Relaxed structures: SrZrO3

The crystal structure of SrZrO3 at 5 GPa was changed from Pm-3m to Pmmm or P4mm. The composition was held, and the atoms and the lattice relaxed at 5 GPa within each structure's symmetry.

SrZrO3 (P4mm), at 5 GPa, relaxed in PBEsol (Quantum ESPRESSO):
{"group": "P4mm", "cell": {"a": 4.07, "c": 4.137}, "sites": [["O", "1b", 0.5, 0.5, 0.0348], ["O", "2c", 0, 0.5, 0.5036], ["Sr", "1a", 0, 0, 0.0945], ["Zr", "1b", 0.5, 0.5, 0.5536]]}
